Relaxed structures: SeO3

In SeO3 at 2 GPa, every Se atom was replaced by S or Te. Each began in the structure of SeO3, and the atoms and the lattice relaxed at 2 GPa within its symmetry.

SO3 (P-421c), at 2 GPa, relaxed in r2SCAN+D3(BJ) (VASP):
{"group": "P-42_1c", "cell": {"a": 9.019, "c": 4.702}, "sites": [["O", "8e", 0.0539, 0.673, 0.1259], ["O", "8e", 0.0928, 0.2493, 0.7002], ["O", "8e", 0.1034, 0.1143, 0.1596], ["S", "8e", 0.0111, 0.2217, 0.9478]]}

SO3 (P-421c), at 2 GPa, relaxed in rev-vdW-DF2 (VASP):
{"group": "P-42_1c", "cell": {"a": 9.072, "c": 4.768}, "sites": [["O", "8e", 0.0522, 0.6695, 0.1153], ["O", "8e", 0.0952, 0.2452, 0.6958], ["O", "8e", 0.1027, 0.1153, 0.1616], ["S", "8e", 0.0125, 0.2217, 0.9434]]}

TeO3 (P-421c), at 2 GPa, relaxed in r2SCAN+D3(BJ) (VASP):
{"group": "P-42_1c", "cell": {"a": 8.854, "c": 4.777}, "sites": [["O", "8e", 0.0788, 0.6445, 0.2981], ["O", "8e", 0.1127, 0.8767, 0.8465], ["O", "8e", 0.1217, 0.2922, 0.6487], ["Te", "8e", 0.0167, 0.2789, 0.9825]]}

TeO3 (P-421c), at 2 GPa, relaxed in rev-vdW-DF2 (VASP):
{"group": "P-42_1c", "cell": {"a": 8.98, "c": 4.807}, "sites": [["O", "8e", 0.0747, 0.6427, 0.3057], ["O", "8e", 0.1109, 0.8781, 0.8365], ["O", "8e", 0.1257, 0.2868, 0.648], ["Te", "8e", 0.0177, 0.2776, 0.9827]]}
